Relaxed structures: Cd5Zn3Se8

One point defect at a time was put into Cd5Zn3Se8: Se vacancy (site 8 of 8); Cd vacancy (site 4 of 5); Zn interstitial. The perfect cell has 32 atoms. Its lattice was held, and the atoms relaxed.

A neutral Se vacancy (site 8 of 8) in Cd5Zn3Se8 (Cm), 32-atom cell, relaxed in r2SCAN:
31
Lattice="0 8.3929 0 -1.8692 -4.1965 7.0417 12.4577 2.0982 7.0756" pbc="T T T"
Se 0.611 2.056 1.313
Se 0.608 6.333 1.308
Cd 3.093 1.591 2.367
Cd -0.532 4.196 2.36
Cd 3.097 6.779 2.353
Se 3.573 4.19 3.374
Zn 5.873 4.198 4.128
Zn 6.509 8.402 4.212
Se -0.451 0.002 4.98
Se -0.461 4.193 5.017
Cd 2.293 0.001 5.159
Cd 2.183 4.196 5.624
Zn -1.469 -2.097 5.898
Zn -1.485 2.096 5.893
Se 6.086 -0.002 6.617
Se 6.12 4.205 6.622
Se 2.661 2.022 7.048
Se 2.646 -2.023 7.051
Cd 8.711 4.225 7.28
Cd 8.7 8.365 7.293
Zn 5.022 2.153 7.567
Zn 5.007 6.245 7.564
Se 9.192 2.099 8.724
Se 9.326 6.294 8.756
Cd 11.739 2.096 9.395
Se 5.192 -2.075 10.159
Se 5.168 2.087 10.162
Cd 7.773 2.084 10.919
Cd 7.812 6.309 10.893
Se 8.551 0.002 12.323
Se 8.523 4.195 12.313

A neutral Se vacancy (site 8 of 8) in Cd5Zn3Se8 (Cm), 32-atom cell, relaxed in PBEsol:
31
Lattice="0 8.3323 0 -1.8547 -4.1662 6.987 12.3597 2.0831 7.0202" pbc="T T T"
Se 0.607 2.038 1.309
Se 0.606 6.291 1.303
Cd -0.524 4.165 2.346
Cd 3.072 6.727 2.335
Cd 3.067 1.576 2.353
Se 3.538 4.159 3.341
Zn 5.83 4.168 4.096
Zn 6.441 8.342 4.176
Se -0.441 0.001 4.939
Se -0.446 4.163 4.98
Cd 2.28 0.002 5.104
Cd 2.177 4.167 5.588
Zn -1.456 -2.084 5.849
Zn -1.471 2.082 5.844
Se 6.035 -0.002 6.574
Se 6.079 4.176 6.573
Se 2.614 -2 6.999
Se 2.633 2.001 6.994
Cd 8.647 4.198 7.225
Cd 8.627 8.303 7.231
Zn 4.988 2.138 7.511
Zn 4.968 6.201 7.508
Se 9.116 2.083 8.654
Se 9.259 6.252 8.69
Cd 11.64 2.08 9.324
Se 5.152 -2.053 10.076
Se 5.126 2.065 10.079
Cd 7.705 2.072 10.834
Cd 7.744 6.262 10.806
Se 8.483 0.002 12.223
Se 8.457 4.166 12.215

A neutral Cd vacancy (site 4 of 5) in Cd5Zn3Se8 (Cm), 32-atom cell, relaxed in r2SCAN:
31
Lattice="0 8.3929 0 -1.8692 -4.1965 7.0417 12.4577 2.0982 7.0756" pbc="T T T"
Se 0.815 2.097 1.296
Se 0.584 6.298 1.297
Cd 3.12 6.296 2.148
Cd -0.562 0.111 2.295
Cd -0.548 4.088 2.299
Se 3.633 0.15 3.418
Se 3.629 4.046 3.415
Zn 5.956 4.186 4.096
Zn 5.959 8.403 4.101
Se -0.477 -0.01 4.991
Se -0.476 4.206 4.994
Cd 2.141 -0.065 5.591
Cd 2.143 4.263 5.595
Zn -1.48 2.097 5.881
Zn -1.554 -2.096 5.968
Se 6.132 -0.005 6.644
Se 6.114 4.203 6.639
Se 2.76 2.097 7.012
Se 2.673 -2.095 7.181
Cd 8.683 4.196 7.289
Cd 8.711 8.387 7.297
Zn 5.128 2.096 7.648
Zn 5.055 6.299 7.638
Se 9.304 2.102 8.755
Se 9.32 6.285 8.755
Se 5.224 -2.098 10.198
Se 5.189 2.099 10.194
Cd 7.766 2.105 10.892
Cd 7.786 6.287 10.895
Se 8.519 0.003 12.314
Se 8.547 4.193 12.321

A neutral Cd vacancy (site 4 of 5) in Cd5Zn3Se8 (Cm), 32-atom cell, relaxed in PBEsol:
31
Lattice="0 8.3323 0 -1.8547 -4.1662 6.987 12.3597 2.0831 7.0202" pbc="T T T"
Se 0.849 2.081 1.301
Se 0.58 6.254 1.294
Cd 3.098 6.253 2.139
Cd -0.555 0.119 2.275
Cd -0.535 4.052 2.28
Se 3.593 0.178 3.367
Se 3.587 3.991 3.363
Zn 5.901 4.155 4.058
Zn 5.905 8.343 4.065
Se -0.464 -0.012 4.95
Se -0.464 4.179 4.955
Cd 2.139 -0.082 5.543
Cd 2.141 4.247 5.546
Zn -1.46 2.081 5.835
Zn -1.534 -2.08 5.928
Se 6.08 -0.01 6.591
Se 6.056 4.176 6.584
Se 2.729 2.081 6.949
Se 2.616 -2.081 7.165
Cd 8.604 4.168 7.233
Cd 8.639 8.325 7.239
Zn 5.086 2.079 7.588
Zn 5 6.253 7.581
Se 9.232 2.088 8.685
Se 9.254 6.238 8.687
Se 5.185 -2.084 10.12
Se 5.145 2.083 10.115
Cd 7.702 2.087 10.808
Cd 7.727 6.243 10.81
Se 8.452 0.003 12.225
Se 8.481 4.161 12.223

A neutral Zn interstitial in Cd5Zn3Se8 (Cm), 32-atom cell, relaxed in r2SCAN:
33
Lattice="0 8.3929 0 -1.8692 -4.1965 7.0417 12.4577 2.0982 7.0756" pbc="T T T"
Se 0.539 2.104 1.192
Se 0.601 6.296 1.281
Cd 3.121 2.098 2.087
Cd 3.131 6.289 2.056
Cd -0.621 -0.007 2.34
Cd -0.619 4.21 2.351
Se 3.748 -0.033 3.514
Se 3.768 4.224 3.514
Zn 1.035 2.1 4.029
Zn 6.126 4.215 4.128
Zn 6.103 8.374 4.124
Se -0.579 -0.068 5.032
Se -0.562 4.273 5.039
Cd 2.107 0.017 5.6
Cd 2.129 4.171 5.601
Zn -1.558 2.107 5.876
Se 6.162 -0.008 6.649
Se 6.142 4.202 6.653
Se 2.768 -2.098 7
Se 2.865 2.09 7.054
Cd 8.681 4.205 7.336
Cd 8.712 8.384 7.302
Zn 5.144 6.296 7.639
Zn 5.213 2.095 7.682
Se 9.303 2.094 8.742
Se 9.302 6.299 8.76
Se 5.211 -2.106 10.172
Se 5.282 2.106 10.2
Cd 7.823 2.133 10.892
Cd 7.755 6.262 10.866
Se 8.372 -0.013 12.279
Se 8.527 4.212 12.324
Zn 10.704 -0.002 12.9

A neutral Zn interstitial in Cd5Zn3Se8 (Cm), 32-atom cell, relaxed in PBEsol:
33
Lattice="0 8.3323 0 -1.8547 -4.1662 6.987 12.3597 2.0831 7.0202" pbc="T T T"
Se 0.549 2.088 1.184
Se 0.586 6.249 1.274
Cd 3.094 6.244 2.037
Cd 3.101 2.083 2.057
Cd -0.606 0 2.332
Cd -0.606 4.17 2.341
Se 3.699 -0.026 3.486
Se 3.721 4.187 3.485
Zn 1.017 2.085 3.99
Zn 6.077 4.181 4.097
Zn 6.051 8.316 4.095
Se -0.562 -0.071 4.999
Se -0.545 4.245 5.005
Cd 2.084 0.006 5.563
Cd 2.107 4.152 5.563
Zn -1.529 2.091 5.824
Se 6.12 -0.005 6.598
Se 6.094 4.169 6.601
Se 2.76 -2.083 6.946
Se 2.828 2.075 6.987
Cd 8.654 8.325 7.247
Cd 8.613 4.173 7.284
Zn 5.173 2.078 7.619
Zn 5.125 6.252 7.585
Se 9.237 2.08 8.679
Se 9.235 6.253 8.694
Se 5.167 -2.092 10.095
Se 5.227 2.092 10.118
Cd 7.75 2.123 10.802
Cd 7.693 6.21 10.779
Se 8.291 -0.011 12.176
Se 8.465 4.181 12.225
Zn 10.608 -0.002 12.794
